W3Fe5 (P4/mmm)

W3Fe5 was modelled from V3Cr5 (P4/mmm) by replacing V by W, then replacing Cr by Fe.

How was it computed?
r2SCAN: meta-GGA DFT (our DFT code), gave the structure
HSE06: hybrid DFT (our DFT code), relaxed for itself
PBEsol: plane-wave DFT (our DFT code), relaxed for itself
AM05+SOC: plane-wave DFT (VASP), at the r2SCAN geometry

Computing times, on virtual CPUs of a shared AMD EPYC server
Method | k-points | One run
r2SCAN (our DFT code) | 12×12×3 | 1.6 min on 1 CPU
r2SCAN (VASP) | 12×12×3 | not given
PBEsol (our DFT code) | 12×12×3 | 57 s on 1 CPU
AM05+SOC (VASP) | 12×12×3 | not given
r2SCAN+rVV10 (VASP) | 12×12×3 | not given
r2SCAN-L (VASP) | 12×12×3 | not given
HSE06 (our DFT code) | 10×10×3 | 50 s on 12 CPUs
PBEsol+DMFT (w2dynamics) | 12×12×4 | not given
One run is the wall time to compute the 8-atom cell from scratch, at fixed geometry with those k-points, plus any analysis of its bands, orbitals and charges, which differs between methods. DMFT's k-points and times are for primitive cells, which can have fewer atoms, and one run covers its bands and all the iterations of its loop.

r2SCAN tends to overstate a metal's moments. HSE06 tends to make a metal's bands too wide and its moments too large, so a GGA is often nearer to measurement. The density of states is a broadened average over interpolated bands, and can be 20% or more from the value at the Fermi level itself. The spins were started parallel, and another order may lie lower.

Where are the atoms?
Tetragonal, P4/mmm (No. 123), with a = 2.992 Å, c = 11.703 Å
W 1a (0, 0, 0), 2h (1/2, 1/2, 0.3699)
Fe 1b (0, 0, 1/2), 2g (0, 0, 0.2425), 2h (1/2, 1/2, 0.1282)

What does the calculation predict?
Property | Method and value
Formation energy (eV/atom) | r2SCAN gives 0.152, HSE06 gives 0.243, PBEsol gives 0.078
Spin moment per atom (μB) | r2SCAN gives 1.30, HSE06 gives 1.40, PBEsol gives 1.13, AM05+SOC gives 1.18
Volume per atom (Å³) | r2SCAN gives 13.09, HSE06 gives 13.49, PBEsol gives 12.60
Bulk modulus (GPa) | HSE06 gives 205, PBEsol gives 263
Density of states at E_F (states/eV per atom) | r2SCAN gives 0.52, HSE06 gives 0.29, PBEsol gives 0.81, AM05+SOC gives 0.82
Shear modulus (GPa) | HSE06 gives 90, PBEsol gives 93

It has no band gap in r2SCAN, and the states at the Fermi level are mainly Fe d and W d. It has none in HSE06 either. The machine-learned potential MACE-MPA-0 disagrees on the shear modulus, giving 64 GPa. Dynamical mean-field theory (PBEsol+DMFT in w2dynamics; U = 6.6 eV and J = 0.82 eV on Fe d) describes the paramagnet at 600 K. Such results depend on U and J. The paramagnet is a bad metal, in which d electrons of Fe scatter too strongly to form quasiparticles, so it has no mass enhancement. It has unscreened d moments of up to 1.5 μB.

What is known of its stability?
At 0 K, r2SCAN finds no imaginary vibration at the zone centre. In r2SCAN it is unstable against its elements.